Relaxed structures: HfTaSi2

In HfTaSi2, every Hf atom was replaced by V, Zr or Nb. Each began in the structure of HfTaSi2, and the atoms and the lattice relaxed within its symmetry.

VTaSi2 (Cmmm), held on the lattice of HfTaSi2, relaxed in PBE (VASP):
{"group": "Cmmm", "cell": {"a": 3.716, "b": 4.73, "c": 7.601}, "sites": [["Si", "4l", 0, 0.5, 0.2625], ["Ta", "2a", 0, 0, 0], ["V", "2d", 0, 0, 0.5]]}
